Computed properties of Li2Ca2PAs (Pmm2)

Li2Ca2PAs was modelled from Li2Ba2PAs (Pmm2; itself made from LiBaAs by substitution) by replacing Ba by Ca.

VASP relaxed the cell in PBE, with PBE PAW potentials (Li_sv, P, Ca_sv, As), a 520 eV cutoff, Gaussian smearing of 0.02 eV. A copy was also relaxed with the machine-learned potential PET-MAD-S 1.6.

Computing times, on virtual CPUs of a shared server
Method | k-points | One run
PBE (VASP) | 6×6×3 | 72 s on 1 CPU
PET-MAD-S 1.6 | n/a | under 1 s on 1 CPU
One run is the wall time to compute the 6-atom cell from scratch, at fixed geometry with those k-points, plus any analysis of its bands, orbitals and charges, which differs between methods.

The formation energy's elemental references include orthorhombic P.

Band gap (eV): PBE gives 0.26
Formation energy (eV/atom): PBE gives −0.909, PET-MAD-S 1.6 gives −1.065
Volume per atom (Å³): PBE gives 20.86, PET-MAD-S 1.6 gives 20.59
Bulk modulus (GPa): PET-MAD-S 1.6 gives 47
Highest TO phonon at Γ (cm⁻¹): PBE gives 463, PET-MAD-S 1.6 gives 457

At 0 K, PBE finds a vibration that is very soft or unstable.

The crystal is orthorhombic (Pmm2). Its primitive cell in extended XYZ format, in Å:
6
Lattice="4.2213 0 0 0 4.0587 0 0 0 7.3065" pbc="T T T"
Li 2.111 2.029 4.91
Li 0 2.029 1.177
P 0 2.029 6.082
As 2.111 2.029 2.44
Ca 2.111 0 7.281
Ca 0 0 3.682